Orthorhombic EuRhAl4 from first principles

The starting structure is that of PrCoAl4 (Pmma), with Pr replaced by Eu, and Co replaced by Rh.

Method
VASP relaxed the atoms and the lattice in PBE+U, with PBE PAW potentials (Al, Rh_pv, Eu), a 520 eV cutoff, Gaussian smearing of 0.1 eV, U = 6 eV on Eu f and 4×4×3 k-points along the computed cell's own vectors. The spins are collinear and spin–orbit coupling is left out, so no moment has an orbital part. An atom's moment is the part within a sphere round it, so the atoms' moments needn't add up to the cell's. In a test, a search of spin orders like the one below ended with antiparallel spins for three in four known antiferromagnets, and with parallel ones for seven in eight ferromagnets.

Computing times, on virtual CPUs of a shared Intel Xeon server
Method | k-points | Work | Runs | Total CPU time
PBE+U (VASP) | 4×4×3 | 1 cell of 24 atoms, relaxed | 9 | 20 h
A total includes any relaxation, mostly from another method's geometry, and further runs for band edges, spin states, other properties or references, whose cells and meshes can differ.

The PBE+U formation energy is against the pure elements, each relaxed by the same method, and has no fitted corrections. In a test on known compounds, such values lay typically 0.05 eV per atom from measured enthalpies, and over 0.18 in one case of ten. It doesn't show whether the crystal is stable against other compounds.

Results
Net spin moment of the 24-atom cell: PBE+U gives 0.00 μB
Formation energy: PBE+U gives −0.587 eV/atom
Volume: PBE+U gives 19.33 Å³ per atom

In PBE+U the state given has antiparallel spins that cancel, and no gap or one of under 0.1 eV. Its spins started with sizes of 7 μB on Eu. The cell was doubled to hold this order. The crystal was first relaxed from a start with parallel spins, and two other patterns of signs were then tried at that geometry. The lower lay 3 meV per atom of Eu below the first state, so it was relaxed in its turn and is the one given. The first had parallel spins, with a net moment of 28.17 μB for this cell. So small a difference leaves the true order open. The relaxation kept the symmetry of the atoms and their starting spins. Any distortions of under 0.02 Å were then averaged out.

Structure
The crystal is orthorhombic (Pmma). Its 24-atom cell in POSCAR format:
EuRhAl4
1.0
0 0 7.1316
7.878 0 0
0 8.2578 0
Al Rh Eu
16 4 4
Direct
0.5 0 0
0.5 0.5 0
0.5478 0.25 0.25
0.796 0.5658 0.25
0.796 0.9342 0.25
0.204 0.0658 0.25
0.204 0.4342 0.25
0.4522 0.75 0.25
0.5 0 0.5
0.5 0.5 0.5
0.5478 0.25 0.75
0.796 0.5658 0.75
0.796 0.9342 0.75
0.204 0.0658 0.75
0.204 0.4342 0.75
0.4522 0.75 0.75
0.6846 0.75 0
0.3154 0.25 0
0.6846 0.75 0.5
0.3154 0.25 0.5
0.8821 0.25 0
0.1179 0.75 0
0.8821 0.25 0.5
0.1179 0.75 0.5

Spin moments in μB, in the same order of atoms:
PBE+U: 0.00 0.00 0.00 0.00 0.00 0.00 0.00 0.00 0.00 0.00 0.00 0.00 0.00 0.00 0.00 0.00 0.02 −0.02 −0.02 0.02 6.71 −6.71 −6.71 6.71